Crystal record: KVSe2 (R3m)

KVSe2 was derived from KTiSe2 (R3m; itself made from KTiS2 by substitution) by replacing Ti by V.

Method
VASP relaxed the cell in PBEsol, with PBE PAW potentials (K_sv, V_sv, Se), a 500 eV cutoff, Gaussian smearing of 0.1 eV. That geometry also served for rSCAN (GPAW). A copy was also relaxed with the machine-learned potential PET-OMat-S.

Computing times, on virtual CPUs of a shared server
Method | k-points | One run
PBEsol (VASP) | 11×11×11 | not given
rSCAN (GPAW) | 11×11×11 | 17 min on 8 CPUs
PET-OMat-S | n/a | under 1 s on 1 CPU
One run is the wall time to compute the 4-atom cell from scratch, at fixed geometry with those k-points, plus any analysis of its bands, orbitals and charges, which differs between methods.

A machine-learned potential finds that this structure, once disturbed, distorts and gains at least 10 meV per atom. The density of states is a broadened average over interpolated bands, and can be 20% or more from the value at the Fermi level itself. The Fermi velocity is from interpolated bands, which at times puts it 10 to 20% too low. Bulk KVSe2 was computed with parallel spins. At its relaxed geometry under PBEsol, the lower of two antiparallel starts ends within 15 meV per magnetic atom, so the true order is left open.

Structure
The crystal is trigonal (R3m). Its primitive cell in fractional coordinates:
a, b, c = 3.777, 3.777, 7.737 Å; α, β, γ = 90°, 104.13°, 120°
K 0.3637 0.1818 0.5455
V 0.0262 0.0131 0.0392
Se 0.2386 0.6193 0.8578
Se 0.8156 0.4078 0.2234

Properties
Formation energy (eV/atom): PBEsol gives −0.858, PET-OMat-S gives −0.868
Spin moment per atom (μB): PBEsol gives 0.50, rSCAN gives 0.50
Volume per atom (Å³): PBEsol gives 22.93, PET-OMat-S gives 24.08
Bulk modulus (GPa): PET-OMat-S gives 42
Density of states at E_F (states/eV per atom): PBEsol gives 1.07, rSCAN gives 0.98
Mean Fermi velocity (10⁵ m/s): PBEsol gives 0.9, rSCAN gives 1.0

It has no band gap in PBEsol, and the states at the Fermi level are mainly V d.

Stability
At 0 K, PET-OMat-S finds it unstable, with imaginary vibration in a supercell of 16 atoms (down to 127i cm⁻¹).